Relaxed structures: CuPtF6

In CuPtF6, every Cu atom was replaced by Cr, Ni or Zn. Each began in the structure of CuPtF6, and the atoms and the lattice relaxed within its symmetry.

CuPtF6 (P-1), spin-polarized, relaxed in PBEsol:
{"group": "P-1", "cell": {"a": 4.959, "b": 4.964, "c": 9.573, "alpha": 75.88, "beta": 75.75, "gamma": 60.6}, "sites": [["Cu", "1a", 0, 0, 0], ["Cu", "1h", 0.5, 0.5, 0.5], ["F", "2i", 0.0395, 0.3568, 0.8742], ["F", "2i", 0.1391, 0.7541, 0.627], ["F", "2i", 0.2113, 0.5414, 0.3748], ["F", "2i", 0.2564, 0.001, 0.1261], ["F", "2i", 0.4057, 0.7055, 0.8718], ["F", "2i", 0.4925, 0.9126, 0.3719], ["Pt", "2i", 0.2292, 0.2757, 0.2499]]}

CuPtF6 (P-1), spin-polarized, relaxed in HSE06:
{"group": "P-1", "cell": {"a": 5.04, "b": 5.055, "c": 9.59, "alpha": 76.01, "beta": 75.93, "gamma": 61.12}, "sites": [["Cu", "1a", 0, 0, 0], ["Cu", "1h", 0.5, 0.5, 0.5], ["F", "2i", 0.0292, 0.3502, 0.8736], ["F", "2i", 0.1447, 0.7305, 0.6284], ["F", "2i", 0.2196, 0.5355, 0.3746], ["F", "2i", 0.2365, 0.0239, 0.127], ["F", "2i", 0.4187, 0.7041, 0.869], ["F", "2i", 0.4726, 0.9302, 0.3693], ["Pt", "2i", 0.2233, 0.2852, 0.2499]]}

CrPtF6 (P-1), spin-polarized, relaxed in r2SCAN:
{"group": "P-1", "cell": {"a": 4.885, "b": 4.963, "c": 5.314, "alpha": 63.78, "beta": 89.68, "gamma": 61.3}, "sites": [["Cr", "1a", 0, 0, 0], ["F", "2i", 0.0618, 0.5532, 0.2266], ["F", "2i", 0.2512, 0.8396, 0.7588], ["F", "2i", 0.3913, 0.8453, 0.2498], ["Pt", "1f", 0.5, 0, 0.5]]}

CrPtF6 (P-1), spin-polarized, relaxed in HSE06:
{"group": "P-1", "cell": {"a": 5.001, "b": 5.108, "c": 5.353, "alpha": 62.9, "beta": 89.82, "gamma": 61.4}, "sites": [["Cr", "1a", 0, 0, 0], ["F", "2i", 0.0838, 0.5503, 0.2272], ["F", "2i", 0.2513, 0.8606, 0.7573], ["F", "2i", 0.3765, 0.8644, 0.2512], ["Pt", "1f", 0.5, 0, 0.5]]}

NiPtF6 (R-3), spin-polarized, relaxed in PBEsol:
{"group": "R-3", "cell": {"a": 4.936, "c": 13.554}, "sites": [["F", "18f", 0.0018, 0.6497, 0.2501], ["Ni", "3a", 0, 0, 0], ["Pt", "3b", 0, 0, 0.5]]}

ZnPtF6 (R-3), relaxed in PBEsol:
{"group": "R-3", "cell": {"a": 5.022, "c": 13.71}, "sites": [["F", "18f", 0.0093, 0.649, 0.249], ["Pt", "3b", 0, 0, 0.5], ["Zn", "3a", 0, 0, 0]]}

ZnPtF6 (R-3), relaxed in HSE06:
{"group": "R-3", "cell": {"a": 5.128, "c": 13.724}, "sites": [["F", "18f", 0.0111, 0.377, 0.2481], ["Pt", "3b", 0, 0, 0.5], ["Zn", "3a", 0, 0, 0]]}

CrPtF6 (P-1), held on the lattice of CuPtF6, spin-polarized, relaxed in PBEsol:
{"group": "P-1", "cell": {"a": 4.959, "b": 4.965, "c": 5.398, "alpha": 116.84, "beta": 90.81, "gamma": 119.44}, "sites": [["Cr", "1a", 0, 0, 0], ["F", "2i", 0.0542, 0.4426, 0.2182], ["F", "2i", 0.2569, 0.1511, 0.7668], ["F", "2i", 0.3843, 0.1624, 0.2633], ["Pt", "1f", 0.5, 0, 0.5]]}

CrPtF6 (P-1), held on the lattice of CuPtF6, spin-polarized, relaxed in r2SCAN:
{"group": "P-1", "cell": {"a": 4.904, "b": 4.922, "c": 5.405, "alpha": 90.85, "beta": 116.49, "gamma": 119.48}, "sites": [["Cr", "1a", 0, 0, 0], ["F", "2i", 0.1569, 0.2573, 0.7637], ["F", "2i", 0.1671, 0.3916, 0.2624], ["F", "2i", 0.4477, 0.0493, 0.2211], ["Pt", "1g", 0, 0.5, 0.5]]}

CrPtF6 (P-1), held on the lattice of CuPtF6, spin-polarized, relaxed in HSE06:
{"group": "P-1", "cell": {"a": 5.04, "b": 5.054, "c": 5.437, "alpha": 116.99, "beta": 91.39, "gamma": 118.91}, "sites": [["Cr", "1a", 0, 0, 0], ["F", "2i", 0.0741, 0.4506, 0.2192], ["F", "2i", 0.2576, 0.1329, 0.7621], ["F", "2i", 0.3762, 0.1502, 0.2656], ["Pt", "1f", 0.5, 0, 0.5]]}
